Relaxed structures: ZrRu

In ZrRu, every Zr atom was replaced by Si, Ti or Ta. Each began in the structure of ZrRu, and the atoms and the lattice relaxed within its symmetry.

TaRu (Pm-3m), held on the lattice of ZrRu, relaxed in PBE:
{"group": "Pm-3m", "cell": {"a": 3.269}, "sites": [["Ru", "1a", 0, 0, 0], ["Ta", "1b", 0.5, 0.5, 0.5]]}
